Relaxed structures: MgCdSn2O6

One point defect at a time was put into MgCdSn2O6: O vacancy (site 2 of 6); O vacancy (site 5 of 6); Sn vacancy (site 2 of 2). The perfect cell has 30 atoms. Its lattice was held, and the atoms relaxed.

A neutral O vacancy (site 2 of 6) in MgCdSn2O6 (Cm), 30-atom cell, relaxed in PBE (VASP):
29
Lattice="-1.7169 0 7.2103 5.8946 -4.9069 -0.4227 5.8946 4.9069 -0.4227" pbc="T T T"
O 8.165 -1.725 0.341
O 8.165 1.725 0.341
Sn 9.595 0 0.635
O 2.325 0 0.743
O 5.035 -3.307 0.975
Sn 3.827 -1.639 0.977
Sn 3.827 1.639 0.977
O 5.035 3.307 0.975
Cd 6.907 -3.24 2.04
Cd 6.907 3.24 2.04
Cd 6.1 0 2.258
O 9.379 0 2.612
O 3.384 -1.613 2.993
O 3.384 1.613 2.993
O 7.041 -1.571 3.53
O 7.041 1.571 3.53
O 1.156 0 3.939
Mg 3.233 -3.288 4.097
Mg 3.233 3.288 4.097
Mg 3.178 0 4.195
O 4.968 -3.265 5.192
O 4.946 0 5.196
O 4.968 3.265 5.192
Sn 6.259 -1.643 5.423
Sn 6.259 1.643 5.423
Sn 0.353 0 5.803
O 7.651 0 5.771
O 1.873 -1.598 6.097
O 1.873 1.598 6.097

A neutral O vacancy (site 5 of 6) in MgCdSn2O6 (Cm), 30-atom cell, relaxed in PBE (VASP):
29
Lattice="-1.7169 0 7.2103 5.8946 -4.9069 -0.4227 5.8946 4.9069 -0.4227" pbc="T T T"
O 8.122 -1.6 0.349
O 8.122 1.6 0.349
Sn 9.658 0 0.556
O 5.075 -3.306 1.002
Sn 3.803 -1.72 0.953
O 4.938 0 0.983
Sn 3.803 1.72 0.953
O 5.075 3.306 1.002
Cd 6.884 0 1.979
Cd 6.825 -3.3 2.228
Cd 6.825 3.3 2.228
O 9.305 0 2.554
O 3.284 -1.6 2.917
O 3.284 1.6 2.917
O 7.066 -1.577 3.531
O 7.066 1.577 3.531
Mg 3.212 -3.267 4.106
O 1.181 0 4.137
Mg 3.223 0 4.145
Mg 3.212 3.267 4.106
O 4.932 -3.192 5.112
O 4.932 3.192 5.112
O 4.931 0 5.182
Sn 6.237 -1.614 5.392
Sn 6.237 1.614 5.392
O 7.696 0 5.712
Sn 0.264 0 5.994
O 1.838 -1.749 6.139
O 1.838 1.749 6.139

A neutral Sn vacancy (site 2 of 2) in MgCdSn2O6 (Cm), 30-atom cell, spin-polarized, relaxed in PBE (VASP):
29
Lattice="-1.7169 0 7.2103 5.8946 -4.9069 -0.4227 5.8946 4.9069 -0.4227" pbc="T T T"
O 8.134 -1.716 0.35
O 8.134 1.716 0.35
Sn 9.603 0 0.641
O 2.384 0 0.798
Sn 3.793 -1.596 0.856
O 5.108 0 0.861
Sn 3.793 1.596 0.856
O 4.971 -3.283 1.173
O 4.971 3.283 1.173
Cd 6.979 -3.304 1.904
Cd 6.979 3.304 1.904
Cd 6.797 0 2.148
O 9.116 0 2.643
O 3.335 -1.579 2.968
O 3.335 1.579 2.968
O 6.948 -1.708 3.488
O 6.948 1.708 3.488
O 1.272 0 3.871
Mg 3.085 -3.203 4.217
Mg 3.085 3.203 4.217
Mg 3.229 0 4.323
O 5.004 0 5.19
O 4.702 -2.97 5.325
O 4.702 2.97 5.325
Sn 6.254 -1.657 5.407
Sn 6.254 1.657 5.407
O 7.664 0 5.764
O 2.087 -1.916 6.009
O 2.087 1.916 6.009
